Relaxed structures: SnNbVS6

The amount of P in SnNbVS6 was varied, by putting it in place of one S atom (site 5 of 6) in cells of 36 and 9 atoms. In each cell the atoms and the lattice relaxed.

SnNbVS6 (P3m1), spin-polarized, relaxed in rVV10:
{"group": "P3m1", "cell": {"a": 3.504, "c": 17.406}, "sites": [["Nb", "1a", 0, 0, 0.6611], ["S", "1b", "1/3", "2/3", 0.0927], ["S", "1b", "1/3", "2/3", 0.4139], ["S", "1b", "1/3", "2/3", 0.7478], ["S", "1c", "2/3", "1/3", 0.2586], ["S", "1c", "2/3", "1/3", 0.5746], ["S", "1c", "2/3", "1/3", 0.9125], ["Sn", "1a", 0, 0, 0.0028], ["V", "1a", 0, 0, 0.336]]}

P substituting for S (site 5 of 6) in SnNbVS6 (P3m1), 4.17% P, spin-polarized, relaxed in r2SCAN+D3(BJ) (doubtful: the cells may differ in a second way, such as a distortion that only some of them made, so their differences needn't come from the stated change):
{"group": "P3m1", "cell": {"a": 6.943, "c": 17.304}, "sites": [["Nb", "1b", "1/3", "2/3", 0.6634], ["Nb", "3d", 0.3242, 0.1621, 0.6616], ["P", "1a", 0, 0, 0.7489], ["S", "1a", 0, 0, 0.0895], ["S", "1a", 0, 0, 0.4179], ["S", "1c", "2/3", "1/3", 0.2685], ["S", "1c", "2/3", "1/3", 0.5772], ["S", "1c", "2/3", "1/3", 0.913], ["S", "3d", 0.0004, 0.5002, 0.747], ["S", "3d", 0.1665, 0.3331, 0.913], ["S", "3d", 0.1677, 0.3354, 0.5757], ["S", "3d", 0.1694, 0.3387, 0.2582], ["S", "3d", 0.5003, 0.0006, 0.0896], ["S", "3d", 0.5005, 0.001, 0.4113], ["Sn", "1b", "1/3", "2/3", 0.0019], ["Sn", "3d", 0.3335, 0.1667, 0.0015], ["V", "1b", "1/3", "2/3", 0.3514], ["V", "3d", 0.3008, 0.1504, 0.3314]]}

P substituting for S (site 5 of 6) in SnNbVS6 (P3m1), 4.17% P, spin-polarized, relaxed in rVV10 (doubtful: the cells may differ in a second way, such as a distortion that only some of them made, so their differences needn't come from the stated change):
{"group": "P3m1", "cell": {"a": 7.048, "c": 17.308}, "sites": [["Nb", "1b", "1/3", "2/3", 0.6647], ["Nb", "3d", 0.3225, 0.1613, 0.6621], ["P", "1a", 0, 0, 0.7509], ["S", "1a", 0, 0, 0.0914], ["S", "1a", 0, 0, 0.4176], ["S", "1c", "2/3", "1/3", 0.2685], ["S", "1c", "2/3", "1/3", 0.5769], ["S", "1c", "2/3", "1/3", 0.911], ["S", "3d", 0, 0.5, 0.7484], ["S", "3d", 0.0024, 0.5012, 0.4115], ["S", "3d", 0.1666, 0.3332, 0.9111], ["S", "3d", 0.1679, 0.3357, 0.5754], ["S", "3d", 0.169, 0.338, 0.2563], ["S", "3d", 0.5006, 0.0012, 0.0918], ["Sn", "1b", "1/3", "2/3", 0.0023], ["Sn", "3d", 0.3335, 0.1668, 0.0014], ["V", "1b", "1/3", "2/3", 0.3526], ["V", "3d", 0.2983, 0.1491, 0.33]]}

P substituting for S (site 5 of 6) in SnNbVS6 (P3m1), 16.7% P, spin-polarized, relaxed in r2SCAN+D3(BJ):
9
Lattice="3.4658 0 0 -1.7329 3.0014 0 0 0 17.1243" pbc="T T T"
S 0 2.001 1.507
S 1.733 1 4.436
V 0 0 5.771
S 0 2.001 7.105
S 1.733 1 9.877
Nb 0 0 11.398
P 0 2.001 12.852
S 1.733 1 15.569
Sn 0 0 17.108

P substituting for S (site 5 of 6) in SnNbVS6 (P3m1), 16.7% P, spin-polarized, relaxed in rVV10:
9
Lattice="3.5192 0 0 -1.7596 3.0478 0 0 0 17.1219" pbc="T T T"
Sn 0 0 0
S 0 2.032 1.559
S 1.76 1.016 4.42
V 0 0 5.761
S 0 2.032 7.107
S 1.76 1.016 9.85
Nb 0 0 11.384
P 0 2.032 12.862
S 1.76 1.016 15.546
